Tetragonal K2In2IClBr2 from first principles

K2In2IClBr2 was derived from TlInClBr (P4mm; itself made from TlBr by substitution) by replacing 50% of the Cl by I in an ordered pattern, then replacing Tl by K.

The geometry is from PBE (Quantum ESPRESSO, 50 Ry cutoff) under symmetry constraints. Single-point runs followed with the hybrid PBE0 (our DFT code). Values from the machine-learned potential PET-OMat-S follow a separate relaxation.

Computing times, on virtual CPUs of a shared Intel Xeon (Granite Rapids) server
Method | k-points | One run
PBE (Quantum ESPRESSO) | 4×4×3 | not given
r2SCAN (our DFT code) | 4×4×3 | 32 s on 1 CPU
PBE0 (our DFT code) | 2×2×2 | 1.9 min on 1 CPU
PET-OMat-S | n/a | under 1 s on 1 CPU
One run is the wall time to compute the 8-atom cell from scratch, at fixed geometry with those k-points, plus any analysis of its bands, orbitals and charges, which differs between methods.

A machine-learned potential finds that this structure, once disturbed, distorts and gains at least 57 meV per atom. Spin-orbit coupling is left out of the properties listed below, though the crystal holds I. The formation energy's elemental references include the Br2 molecule and the I2 molecule.

data_K2In2IClBr2
_symmetry_space_group_name_H-M 'P4mm'
_symmetry_Int_Tables_number 99
_cell_length_a 5.792
_cell_length_b 5.792
_cell_length_c 8.52
_cell_angle_alpha 90
_cell_angle_beta 90
_cell_angle_gamma 90
loop_
_atom_site_label
_atom_site_fract_x
_atom_site_fract_y
_atom_site_fract_z
I1 0 0 0.2876
Cl1 0.5 0.5 0.1527
Br1 0 0 0.7874
Br2 0.5 0.5 0.6965
In1 0 0.5 0.526
K1 0 0.5 0.0119

Method | Band gap (eV) | Formation energy (eV/atom) | Volume per atom (Å³) | Harmonic-mean electron mass (m_e)
PBE | 2.30 | −1.205 | 35.72 | 0.610
PBE0 | 3.67 | n/a | n/a | n/a
PET-OMat-S | n/a | −1.254 | 35.87 | n/a

In PBE the gap is indirect; the valence edge is mainly I p, In s and Br p; the conduction edge is mainly In p. Local-orbital PBEsol in the program SIESTA disagrees on the volume per atom, giving 30.87 Å³. r2SCAN in our DFT code disagrees on the volume per atom, giving 32.78 Å³.

At 0 K, PBE in our DFT code finds a vibration that is very soft or unstable.